LaCu2Sn3 (P6/mmm)

LaCu2Sn3 was modelled from LaCu2Ga3 (P6/mmm) by replacing Ga by Sn.

Structure relaxed by PBEsol in a DFT program. Relaxed separately: the hybrid HSE06 and the machine-learned potential MACE-MPA-0.

Computing times, on virtual CPUs of a shared AMD EPYC server
Method | k-points | One run
PBEsol | 9×9×10 | 36 s on 1 CPU
r2SCAN | 9×9×10 | 38 s on 1 CPU
HSEsol | 7×7×8 | 27 s on 8 CPUs
HSE06 | 7×7×8 | 43 s on 8 CPUs
MACE-MPA-0 | n/a | under 1 s on 1 CPU
One run is the wall time to compute the 6-atom cell from scratch, at fixed geometry with those k-points, plus any analysis of its bands, orbitals and charges, which differs between methods.

A machine-learned potential finds that this structure, once disturbed, distorts and gains at least 20 meV per atom. HSE06 tends to make a metal's bands too wide and its moments too large, so a GGA is often nearer to measurement. The density of states is a broadened average over interpolated bands, and can be 20% or more from the value at the Fermi level itself.

The crystal is hexagonal (P6/mmm). Its primitive cell in extended XYZ format, in Å:
6
Lattice="3.0499 0 5.2826 -6.0998 0 0 0 -4.1013 0" pbc="T T T"
Cu -3.05 0 1.761
Cu 0 0 3.522
Sn 1.525 -2.051 2.641
Sn -1.525 -2.051 2.641
Sn -3.05 -2.051 0
La 0 0 0

Property | Method and value
Formation energy (eV/atom) | PBEsol gives −0.244, HSE06 gives −0.252, MACE-MPA-0 gives −0.228
Volume per atom (Å³) | PBEsol gives 22.03, HSE06 gives 22.88, MACE-MPA-0 gives 23.10
Bulk modulus (GPa) | PBEsol gives 74, MACE-MPA-0 gives 66
Density of states at E_F (states/eV per atom) | PBEsol gives 0.45, HSE06 gives 0.38
Shear modulus (GPa) | PBEsol gives 9, MACE-MPA-0 gives 14
Highest phonon at Γ (cm⁻¹) | PBEsol gives 200, HSE06 gives 187, MACE-MPA-0 gives 176

It has no band gap in PBEsol. It has none in HSEsol or HSE06 either. With 12×12×13 k-points in place of 9×9×10, PBEsol gives a density of states at E_F of 0.49 states/eV per atom.

At 0 K, PBEsol finds it unstable, with imaginary vibration at the zone centre (down to 32i cm⁻¹).